Na2BaFe4F12 (Cm)

The starting structure is Materials Project mp-1227924.

VASP relaxed the atoms and the lattice in PBE+U, with PBE PAW potentials (F, Na_pv, Fe_pv, Ba_sv_GW), a 520 eV cutoff, Gaussian smearing of 0.05 eV, U = 5.3 eV on Fe d and 4×4×4 k-points along the computed cell's own vectors. r2SCAN was run once at that geometry, with no U, from the same starting spins. The spins are collinear and spin–orbit coupling is left out, so no moment has an orbital part. An atom's moment is the part within a sphere round it, so the atoms' moments needn't add up to the cell's. In a test, such moments on V to Ni lay typically 0.2 to 0.4 μB from measured ordered moments. In a test, a search of spin orders like the one below ended with antiparallel spins for three in four known antiferromagnets, and with parallel ones for seven in eight ferromagnets.

Computing times, on virtual CPUs of a shared Intel Xeon server
Method | k-points | Work | Runs | Total CPU time
PBE+U (VASP) | 4×4×4 | 1 cell of 19 atoms, relaxed | 9 | 43 h
r2SCAN (VASP) | 4×4×4 | 1 cell of 19 atoms, fixed geometry | 1 | 6.8 h
A total includes any relaxation, mostly from another method's geometry, and further runs for band edges, spin states, other properties or references, whose cells and meshes can differ.

The PBE+U formation energy is against the pure elements, each relaxed by the same method but with no U on Fe. It includes the fitted corrections of Wang et al. (2021) that the Materials Project uses: −0.462 eV for each F and −2.256 eV for each Fe. In a test on known compounds, such values lay typically 0.05 eV per atom from measured enthalpies, and over 0.18 in one case of ten. It doesn't show whether the crystal is stable against other compounds.

The crystal is monoclinic (Cm). Its 19-atom cell in JSON:
{"lattice_angstrom": [[5.8019, -4.0142, -0.0445], [5.8019, 4.0142, -0.0445], [-5.7482, 0.0, 5.8532]], "species": ["F", "F", "F", "F", "F", "F", "F", "F", "F", "F", "F", "F", "Na", "Na", "Fe", "Fe", "Fe", "Fe", "Ba"], "fractional": [[0.7123, 0.2857, 0.187], [0.2904, 0.7078, 0.8062], [0.2857, 0.7123, 0.187], [0.7078, 0.2904, 0.8062], [0.5221, 0.9101, 0.7179], [0.4723, 0.0963, 0.2861], [0.0963, 0.4723, 0.2861], [0.9101, 0.5221, 0.7179], [0.793, 0.793, 0.0717], [0.2161, 0.2161, 0.93], [0.7954, 0.7954, 0.5179], [0.2176, 0.2176, 0.5047], [0.4452, 0.4452, 0.9464], [0.5012, 0.5012, 0.534], [0.9994, 0.5015, 0.0052], [0.4999, 0.9937, 0.4961], [0.9937, 0.4999, 0.4961], [0.5015, 0.9994, 0.0052], [0.9991, 0.9991, 0.9984]]}

Spin moments in μB, in the same order of atoms:
PBE+U: −0.03 −0.03 0.03 0.03 0.00 0.00 0.00 0.00 0.00 0.00 0.00 0.00 0.00 0.00 3.78 3.78 −3.78 −3.78 0.00
r2SCAN: −0.05 −0.05 0.05 0.05 0.00 0.00 0.00 0.00 0.00 0.00 0.00 0.00 0.00 0.00 3.68 3.68 −3.68 −3.68 0.00

Property | Method and value
Net spin moment of the 19-atom cell | PBE+U gives 0.00 μB, r2SCAN gives 0.00 μB
Formation energy | PBE+U gives −2.918 eV/atom
Volume | PBE+U gives 14.24 Å³ per atom

In PBE+U the state given has antiparallel spins that cancel, and a gap at the computed k-points. Its spins started with sizes of 5 μB on Fe. The crystal was first relaxed from a start with parallel spins, and two other patterns of signs were then tried at that geometry. The lower lay 15 meV per atom of Fe below the first state, so it was relaxed in its turn and is the one given. The first had parallel spins, with a net moment of 16.00 μB for this cell. An order that wasn't tried may lie lower. The relaxation kept the symmetry of the atoms and their starting spins. Any distortions of under 0.02 Å were then averaged out.